Al3LuSc2O9 (P3m1)

Al3LuSc2O9 was modelled from La3LuSc2O9 (P3m1; itself made from La2O3 by substitution) by replacing La by Al.

VASP relaxed the cell in HSE06, with PBE PAW potentials (O, Al, Sc_sv, Lu), a 520 eV cutoff, Gaussian smearing of 0.02 eV, 25% exact exchange screened at 0.2 1/Å, and energies, forces and stresses corrected to twice the k-points along each axis by r2SCAN's change. A copy was also relaxed with r2SCAN (VASP).

Computing times, on virtual CPUs of a shared Intel Xeon server
Method | k-points | One run
HSE06 (VASP) | 5×5×1 | 29 min on 16 CPUs
r2SCAN (VASP) | 8×8×2 | 4.1 min on 2 CPUs
LAK (VASP) | 8×8×2 | 39 min on 1 CPU
HLE17 (VASP) | 8×8×2 | 43 min on 1 CPU
DD-PBE0 (VASP) | 5×5×1 | 7.5 min on 16 CPUs
One run is the wall time to compute the 15-atom cell from scratch, at fixed geometry with those k-points, plus any analysis of its bands, orbitals and charges, which differs between methods. One run of DD-PBE0 (VASP) leaves out the run for its permittivity. Semilocal runs correct the energies, forces and stresses of HSE06 (VASP) for a coarse k-mesh, and a single run's time leaves them out.

An atom moved by 1.1 Å as the cell relaxed, so its bonds may not be those that it was built with. The cell's proportions changed by 33% as it relaxed. The HSE06 k-mesh misses a band edge, which was reached by a step of 0.46 eV along the r2SCAN bands. The HSE06 k-mesh is coarse, which can put its gap about 0.05 eV off.

The crystal is trigonal, P3m1 (No. 156), with a = 3.171 Å, c = 20.385 Å. Its sites are O 1c (2/3, 1/3, 0.1311), 1b (1/3, 2/3, 0.2345), 1a (0, 0, 0.0146), 1c (2/3, 1/3, 0.4582), 1b (1/3, 2/3, 0.5799), 1a (0, 0, 0.3540), 1c (2/3, 1/3, 0.7905), 1b (1/3, 2/3, 0.8946), 1a (0, 0, 0.7017); Sc 1c (2/3, 1/3, 0.5536), 1b (1/3, 2/3, 0.3961); Al 1c (2/3, 1/3, 0.2162), 1c (2/3, 1/3, 0.8761), 1b (1/3, 2/3, 0.7353); Lu 1b (1/3, 2/3, 0.0636).

Property | Method and value
Band gap (eV) | HSE06 gives 3.71, r2SCAN gives 2.47
Formation energy (eV/atom) | HSE06 gives −3.140, r2SCAN gives −3.284
Volume per atom (Å³) | HSE06 gives 11.84, r2SCAN gives 11.66

In HSE06 the gap is direct.

At 0 K, the machine-learned potential MACE-MPA-0 finds no imaginary vibration in a supercell of 60 atoms.